Magnetic moments of NaScMnO4 (Imma)

The starting structure is that of LiCrSnO4 (Imma), with Sn replaced by Mn, Cr replaced by Sc, and Li replaced by Na.

Method
VASP relaxed the atoms and the lattice in PBE+U, with PBE PAW potentials (O, Na_pv, Sc_sv, Mn_pv), a 520 eV cutoff, Gaussian smearing of 0.05 eV, U = 3.9 eV on Mn d and 5×5×5 k-points along the computed cell's own vectors. r2SCAN was run once at that geometry, with no U, from the same starting spins. The spins are collinear and spin–orbit coupling is left out, so no moment has an orbital part. An atom's moment is the part within a sphere round it, so the atoms' moments needn't add up to the cell's. In a test, such moments on V to Ni lay typically 0.2 to 0.4 μB from measured ordered moments. In a test, a search of spin orders like the one below ended with antiparallel spins for three in four known antiferromagnets, and with parallel ones for seven in eight ferromagnets.

Computing times, on virtual CPUs of a shared Intel Xeon server
Method | k-points | Work | Runs | Total CPU time
PBE+U (VASP) | 5×5×5 | 1 cell of 14 atoms, relaxed | 5 | 1.8 h
r2SCAN (VASP) | 5×5×5 | 1 cell of 14 atoms, fixed geometry | 1 | 22 min
A total includes any relaxation, mostly from another method's geometry, and further runs for band edges, spin states, other properties or references, whose cells and meshes can differ.

The PBE+U formation energy is against the pure elements, each relaxed by the same method but with no U on Mn. It includes the fitted corrections of Wang et al. (2021) that the Materials Project uses: −0.687 eV for each O and −1.668 eV for each Mn. In a test on known compounds, such values lay typically 0.05 eV per atom from measured enthalpies, and over 0.18 in one case of ten. It doesn't show whether the crystal is stable against other compounds.

Structure
The crystal is orthorhombic (Imma). Its 14-atom cell in JSON:
{"lattice_angstrom": [[-3.2004, 3.0192, 4.4202], [3.2004, -3.0192, 4.4202], [3.2004, 3.0192, -4.4202]], "species": ["O", "O", "O", "O", "O", "O", "O", "O", "Na", "Na", "Sc", "Sc", "Mn", "Mn"], "fractional": [[0.8073, 0.7812, 0.0261], [0.2551, 0.7812, 0.4739], [0.7449, 0.2188, 0.5261], [0.1927, 0.2188, 0.9739], [0.2424, 0.1928, 0.4505], [0.2424, 0.7919, 0.0495], [0.7576, 0.8072, 0.5495], [0.7576, 0.2081, 0.9505], [0.3763, 0.6263, 0.75], [0.6237, 0.3737, 0.25], [0.0, 0.0, 0.5], [0.0, 0.5, 0.0], [0.0, 0.0, 0.0], [0.5, 0.0, 0.5]]}

Spin moments in μB, in the same order of atoms:
PBE+U: −0.02 −0.02 −0.02 −0.02 −0.09 −0.09 −0.09 −0.09 0.00 0.00 0.02 0.02 3.18 3.18
r2SCAN: 0.02 0.02 0.02 0.02 −0.03 −0.03 −0.03 −0.03 0.00 0.00 0.02 0.02 2.95 2.95

Results
Net spin moment of the 14-atom cell: PBE+U gives 6.00 μB, r2SCAN gives 6.00 μB
Formation energy: PBE+U gives −2.620 eV/atom
Volume: PBE+U gives 12.20 Å³ per atom

In PBE+U the state given has parallel spins, and a gap at the computed k-points. Its spins started with sizes of 5 μB on Mn. The crystal was first relaxed from a start with parallel spins, and two other patterns of signs were then tried at that geometry. The first state is the one given. The nearest other had antiparallel spins that cancel, and lay within 1 meV per atom of Mn of it, above or below. So small a difference leaves the true order open. The relaxation kept the symmetry of the atoms and their starting spins. Any distortions of under 0.02 Å were then averaged out.